Relaxed structures: CdP2

In CdP2, one P atom in 16 (site 2 of 2) was replaced by Co, Ni or Ga. All runs used one cell of 24 atoms, in which the atoms and the lattice relaxed.

CdP2 (Pna21), relaxed in r2SCAN0:
{"group": "Pna2_1", "cell": {"a": 9.908, "b": 5.413, "c": 5.181}, "sites": [["Cd", "4a", 0.152, 0.9002, 0.9994], ["P", "4a", 0.006, 0.2747, 0.8507], ["P", "4a", 0.1196, 0.5587, 0.6537]]}

Co substituting for P (site 2 of 2) in CdP2 (Pna21), 1 in 16, relaxed in r2SCAN:
24
Lattice="-0.0103 -5.3852 -5.2572 0.0032 5.3735 -5.247 9.9038 0.0122 0.0061" pbc="T T T"
P 3.737 0.29 -9.709
P 9.874 -1.422 -8.628
P 4.905 -1.2 -8.649
Cd 3.433 2.173 -7.886
Cd 8.438 0.568 -7.817
Co 1.06 2.909 -7.213
P 6.134 -0.268 -7.059
P 1.175 -2.362 -7.039
P 0.065 -3.953 -6.054
P 4.988 -4.166 -6.034
P 4.99 1.254 -6.016
P 0.092 1.563 -5.968
Cd 1.541 4.671 -5.373
Cd 6.451 -2.142 -5.293
Cd 1.514 -0.556 -5.217
Cd 6.483 3.242 -5.222
P 8.687 -3.053 -4.497
P 3.763 0.348 -4.418
P 8.74 2.405 -4.373
P 9.802 -1.519 -3.407
P 4.908 -1.202 -3.418
Cd 8.392 0.55 -2.614
Cd 3.444 2.178 -2.608
P 6.137 -0.316 -1.809

Co substituting for P (site 2 of 2) in CdP2 (Pna21), 1 in 16, relaxed in PBEsol:
24
Lattice="-0.0307 -5.2905 -5.2125 0.0067 5.3024 -5.2264 9.8268 0.034 0.022" pbc="T T T"
P 3.634 0.345 -9.631
P 0.003 -1.343 -8.591
P 4.845 -1.133 -8.595
Cd 8.386 0.638 -7.752
Cd 3.388 2.235 -7.784
Co 0.952 2.745 -7.243
P 1.165 -2.299 -6.979
P 6.099 -0.218 -7.016
P 4.9 -4.048 -5.969
P 0.09 -3.933 -6.023
P 4.947 1.295 -5.971
P 0.055 1.515 -5.863
Cd 1.589 4.466 -5.451
Cd 6.393 -2.078 -5.276
Cd 1.521 -0.557 -5.152
Cd 6.434 3.236 -5.179
P 8.598 -3.001 -4.489
P 3.73 0.382 -4.374
P 8.646 2.428 -4.272
P 9.684 -1.458 -3.384
P 4.892 -1.173 -3.396
Cd 8.309 0.586 -2.557
Cd 3.432 2.188 -2.587
P 6.093 -0.288 -1.769

Co substituting for P (site 2 of 2) in CdP2 (Pna21), 1 in 16, relaxed in r2SCAN+rVV10:
24
Lattice="-0.0194 -5.3407 -5.2314 0.0045 5.3356 -5.228 9.8744 0.0216 0.0135" pbc="T T T"
P 3.697 0.305 -9.66
P -0.014 -1.393 -8.6
P 4.88 -1.175 -8.606
Cd 8.409 0.591 -7.777
Cd 3.413 2.187 -7.835
Co 1.015 2.835 -7.216
P 1.169 -2.34 -7.006
P 6.114 -0.241 -7.029
P 4.953 -4.11 -5.992
P 0.077 -3.944 -6.031
P 4.971 1.272 -5.979
P 0.076 1.534 -5.913
Cd 1.57 4.575 -5.407
Cd 6.434 -2.108 -5.277
Cd 1.523 -0.565 -5.181
Cd 6.471 3.24 -5.193
P 8.653 -3.028 -4.49
P 3.751 0.354 -4.391
P 8.709 2.418 -4.326
P 9.747 -1.49 -3.393
P 4.903 -1.19 -3.397
Cd 8.353 0.571 -2.587
Cd 3.434 2.174 -2.593
P 6.118 -0.297 -1.788

Co substituting for P (site 2 of 2) in CdP2 (Pna21), 1 in 16, relaxed in r2SCAN0:
24
Lattice="0.0155 -5.3908 -5.2267 -0.0054 5.3883 -5.226 9.8583 -0.0195 -0.01" pbc="T T T"
P 3.768 0.248 -9.693
P 9.787 -1.495 -8.571
P 4.911 -1.241 -8.623
Cd 3.456 2.106 -7.919
Cd 8.407 0.557 -7.79
Co 1.16 3.039 -7.092
P 1.187 -2.372 -7.008
P 6.114 -0.3 -7.035
P 5.002 -4.208 -6.03
P 0.034 -3.915 -6.019
P 4.964 1.217 -6.007
P 0.13 1.582 -5.986
Cd 6.438 -2.168 -5.264
Cd 1.469 -0.52 -5.217
Cd 6.457 3.212 -5.233
Cd 1.424 4.864 -5.17
P 8.671 -3.049 -4.445
P 3.739 0.317 -4.421
P 8.704 2.345 -4.416
P 9.836 -1.543 -3.384
P 4.871 -1.224 -3.418
Cd 8.373 0.487 -2.659
Cd 3.414 2.147 -2.619
P 6.113 -0.352 -1.828

Ni substituting for P (site 2 of 2) in CdP2 (Pna21), 1 in 16, spin-polarized, relaxed in r2SCAN:
24
Lattice="-0.0202 -5.3403 -5.2562 0.0525 5.408 -5.3281 9.8136 0.0652 -0.0296" pbc="T T T"
P 3.707 0.422 -9.804
P 9.807 -1.326 -8.724
P 4.871 -1.076 -8.741
Cd 3.336 2.359 -7.951
Cd 8.422 0.719 -7.917
Ni 0.875 2.86 -7.272
P 6.117 -0.162 -7.155
P 1.201 -2.341 -7.103
P 0.1 -3.901 -6.06
P 4.944 1.341 -6.116
P 4.944 -4.08 -6.044
P 0.087 1.479 -5.908
Cd 1.568 4.636 -5.468
Cd 6.433 -2.04 -5.355
Cd 1.585 -0.541 -5.327
Cd 6.439 3.308 -5.32
P 8.682 -2.914 -4.515
P 3.773 0.414 -4.486
P 8.655 2.442 -4.404
P 0.028 -1.403 -3.504
P 4.885 -1.147 -3.461
Cd 3.483 2.224 -2.675
Cd 8.33 0.602 -2.628
P 6.095 -0.281 -1.821

Ni substituting for P (site 2 of 2) in CdP2 (Pna21), 1 in 16, spin-polarized, relaxed in PBEsol:
24
Lattice="-0.0236 -5.2792 -5.2163 0.0595 5.3478 -5.2894 9.7335 0.0744 -0.033" pbc="T T T"
P 3.654 0.437 -9.731
P 9.735 -1.277 -8.669
P 4.836 -1.061 -8.685
Cd 8.367 0.739 -7.852
Cd 3.295 2.355 -7.894
Ni 0.843 2.803 -7.231
P 6.09 -0.152 -7.105
P 1.204 -2.308 -7.047
P 4.902 1.357 -6.088
P 4.894 -4.009 -6.003
P 0.111 -3.883 -6.013
P 0.086 1.439 -5.843
Cd 1.576 4.54 -5.448
Cd 6.382 -2.007 -5.324
Cd 1.597 -0.544 -5.287
Cd 6.392 3.277 -5.282
P 8.604 -2.878 -4.485
P 3.741 0.432 -4.453
P 8.57 2.418 -4.35
P 0.03 -1.365 -3.49
P 4.851 -1.143 -3.444
Cd 3.464 2.215 -2.659
Cd 8.258 0.604 -2.592
P 6.055 -0.28 -1.802

Ni substituting for P (site 2 of 2) in CdP2 (Pna21), 1 in 16, spin-polarized, relaxed in r2SCAN+rVV10:
24
Lattice="-0.0279 -5.3034 -5.2279 0.0584 5.3738 -5.3026 9.7796 0.0773 -0.0279" pbc="T T T"
P 3.674 0.434 -9.752
P 9.781 -1.287 -8.687
P 4.846 -1.059 -8.695
Cd 8.386 0.738 -7.884
Cd 3.305 2.365 -7.902
Ni 0.849 2.808 -7.246
P 1.195 -2.325 -7.071
P 6.098 -0.144 -7.124
P 4.925 1.356 -6.084
P 4.917 -4.031 -6.002
P 0.106 -3.886 -6.024
P 0.071 1.442 -5.864
Cd 1.589 4.566 -5.479
Cd 6.418 -2.009 -5.331
Cd 1.602 -0.547 -5.304
Cd 6.425 3.3 -5.291
P 8.654 -2.875 -4.49
P 3.762 0.422 -4.461
P 8.621 2.444 -4.368
P 0.033 -1.376 -3.484
P 4.871 -1.14 -3.438
Cd 3.475 2.22 -2.659
Cd 8.293 0.618 -2.599
P 6.075 -0.268 -1.805

Ga substituting for P (site 2 of 2) in CdP2 (Pna21), 1 in 16, relaxed in r2SCAN:
24
Lattice="-0.2132 -5.3852 -5.1609 0.0224 5.4903 -5.2693 9.9949 0.2156 0.1809" pbc="T T T"
P 3.593 0.675 -9.405
P 9.792 -1.265 -8.513
P 4.683 -0.96 -8.474
Cd 8.311 0.746 -7.763
Cd 3.535 2.644 -7.492
P 0.981 -2.363 -7.035
P 6.055 -0.135 -6.952
Ga 0.941 3.121 -6.996
P -0.11 -3.962 -6.047
P 9.852 1.522 -5.874
P 4.809 -3.965 -5.796
P 5.027 1.4 -5.815
Cd 6.406 -1.996 -5.179
Cd 1.436 -0.529 -5.209
Cd 1.726 4.992 -5.225
Cd 6.513 3.488 -5.118
P 8.603 -2.876 -4.284
P 3.717 0.443 -4.316
P 8.766 2.573 -4.303
P 9.772 -1.307 -3.332
P 4.948 -1.024 -3.272
Cd 8.425 0.761 -2.487
Cd 3.513 2.31 -2.543
P 6.163 -0.124 -1.654

Ga substituting for P (site 2 of 2) in CdP2 (Pna21), 1 in 16, relaxed in PBEsol:
24
Lattice="-0.2187 -5.3319 -5.107 0.0229 5.442 -5.2207 9.9218 0.2206 0.1853" pbc="T T T"
P 3.549 0.694 -9.296
P 9.722 -1.226 -8.438
P 4.642 -0.957 -8.395
Cd 8.243 0.745 -7.69
Cd 3.494 2.638 -7.404
P 0.978 -2.322 -6.959
P 6.02 -0.137 -6.879
Ga 0.922 3.096 -6.919
P -0.11 -3.936 -5.99
P 4.987 1.409 -5.76
P 9.774 1.486 -5.815
P 4.764 -3.906 -5.737
Cd 1.729 4.949 -5.184
Cd 6.357 -1.976 -5.129
Cd 1.44 -0.525 -5.147
Cd 6.466 3.458 -5.07
P 3.675 0.451 -4.267
P 8.69 2.548 -4.255
P 8.524 -2.846 -4.229
P 9.689 -1.263 -3.296
P 4.912 -1.025 -3.244
Cd 3.491 2.299 -2.516
Cd 8.354 0.77 -2.447
P 6.128 -0.129 -1.629

Ga substituting for P (site 2 of 2) in CdP2 (Pna21), 1 in 16, relaxed in r2SCAN+rVV10:
24
Lattice="-0.2349 -5.3476 -5.1157 0.0223 5.4661 -5.2378 9.9657 0.2348 0.2009" pbc="T T T"
P 3.541 0.713 -9.305
P -0.212 -1.456 -8.649
P 4.638 -0.928 -8.397
Cd 8.264 0.767 -7.707
Cd 3.493 2.682 -7.379
P 0.958 -2.342 -6.987
Ga 0.902 3.089 -6.955
P 6.025 -0.112 -6.895
P -0.118 -3.951 -6.01
P 5.008 1.419 -5.751
P 9.809 1.505 -5.816
P 4.764 -3.904 -5.718
Cd 1.446 -0.533 -5.161
Cd 1.752 4.949 -5.221
Cd 6.385 -1.961 -5.135
Cd 6.496 3.497 -5.074
P 3.697 0.45 -4.269
P 8.734 2.584 -4.261
P 8.563 -2.841 -4.238
P 9.721 -1.268 -3.288
P 4.931 -1.013 -3.227
Cd 3.511 2.318 -2.513
Cd 8.38 0.792 -2.45
P 6.139 -0.099 -1.62

Ga substituting for P (site 2 of 2) in CdP2 (Pna21), 1 in 16, relaxed in r2SCAN0:
24
Lattice="-0.2221 -5.3575 -5.1364 0.0221 5.4623 -5.2445 9.9901 0.2225 0.1891" pbc="T T T"
P 3.587 0.69 -9.343
P -0.203 -1.481 -8.665
P 4.678 -0.941 -8.426
Cd 8.301 0.739 -7.726
Cd 3.527 2.674 -7.412
P 0.972 -2.359 -7.012
Ga 0.912 3.081 -6.978
P 6.045 -0.129 -6.916
P -0.115 -3.952 -6.028
P 4.79 -3.936 -5.757
P 5.021 1.395 -5.78
P 9.828 1.51 -5.835
Cd 1.436 -0.527 -5.186
Cd 1.738 4.979 -5.189
Cd 6.396 -1.986 -5.146
Cd 6.504 3.472 -5.088
P 8.596 -2.861 -4.272
P 3.72 0.441 -4.294
P 8.757 2.571 -4.273
P 9.755 -1.296 -3.322
P 4.952 -1.009 -3.247
Cd 8.417 0.757 -2.469
Cd 3.519 2.311 -2.528
P 6.155 -0.111 -1.636
